Magnetic moments of Ge3NiP3 (P21)

The starting structure is that of CoSi3P3 (P21), with Co replaced by Ni, and Si replaced by Ge.

VASP relaxed the atoms and the lattice in PBE, with PBE PAW potentials (P, Ni_pv, Ge_d), a 520 eV cutoff, Gaussian smearing of 0.1 eV and 4×5×2 k-points along the computed cell's own vectors. The spins are collinear and spin–orbit coupling is left out, so no moment has an orbital part. An atom's moment is the part within a sphere round it, so the atoms' moments needn't add up to the cell's.

Computing times, on virtual CPUs of a shared Intel Xeon server
Method | k-points | Work | Runs | Total CPU time
PBE (VASP) | 4×5×2 | 1 cell of 28 atoms, relaxed | 4 | 5.7 h
A total includes any relaxation, mostly from another method's geometry, and further runs for band edges, spin states, other properties or references, whose cells and meshes can differ.

The PBE formation energy is against the pure elements, each relaxed by the same method, and has no fitted corrections. In a test on known compounds, such values lay typically 0.05 eV per atom from measured enthalpies, and over 0.18 in one case of ten. It doesn't show whether the crystal is stable against other compounds.

The crystal is monoclinic (P21). Its 28-atom cell in JSON:
{"lattice_angstrom": [[6.209, 0.0, -0.0058], [0.0, 5.9897, 0.0], [-0.0403, 0.0, 13.3]], "species": ["P", "P", "P", "P", "P", "P", "P", "P", "P", "P", "P", "P", "Ni", "Ni", "Ni", "Ni", "Ge", "Ge", "Ge", "Ge", "Ge", "Ge", "Ge", "Ge", "Ge", "Ge", "Ge", "Ge"], "fractional": [[0.9753, 0.099, 0.8247], [0.0247, 0.599, 0.1753], [0.4353, 0.019, 0.9257], [0.5647, 0.519, 0.0743], [0.873, 0.1022, 0.5715], [0.127, 0.6022, 0.4285], [0.338, 0.0404, 0.1795], [0.662, 0.5404, 0.8205], [0.8684, 0.0751, 0.2795], [0.1316, 0.5751, 0.7205], [0.5852, 0.6623, 0.5476], [0.4148, 0.1623, 0.4524], [0.0048, 0.4637, 0.873], [0.9952, 0.9637, 0.127], [0.5249, 0.0268, 0.6072], [0.4751, 0.5268, 0.3928], [0.8304, 0.4692, 0.3206], [0.1696, 0.9692, 0.6794], [0.3658, 0.4324, 0.2226], [0.6342, 0.9324, 0.7774], [0.0808, 0.8379, 0.9533], [0.9192, 0.3379, 0.0467], [0.4721, 0.4038, 0.6725], [0.5279, 0.9038, 0.3275], [0.9339, 0.4979, 0.5733], [0.0661, 0.9979, 0.4267], [0.369, 0.4173, 0.9271], [0.631, 0.9173, 0.0729]]}

Spin moments in μB, in the same order of atoms:
PBE: 0.00 0.00 0.00 0.00 0.00 0.00 0.00 0.00 0.00 0.00 0.00 0.00 0.00 0.00 0.00 0.00 0.00 0.00 0.00 0.00 0.00 0.00 0.00 0.00 0.00 0.00 0.00 0.00

Property | Method and value
Net spin moment of the 28-atom cell | PBE gives 0.00 μB
Formation energy | PBE gives −0.135 eV/atom
Volume | PBE gives 17.67 Å³ per atom

In PBE the state given has no atom with a moment of 0.1 μB or more, and no gap or one of under 0.1 eV. Its spins started with sizes of 1.5 μB on Ni. The crystal was first relaxed from a start with parallel spins, and two other patterns of signs were then tried at that geometry. Both ended with much the same moments as the first. An order that wasn't tried may lie lower. The relaxation kept the symmetry of the atoms and their starting spins. Any distortions of under 0.02 Å were then averaged out.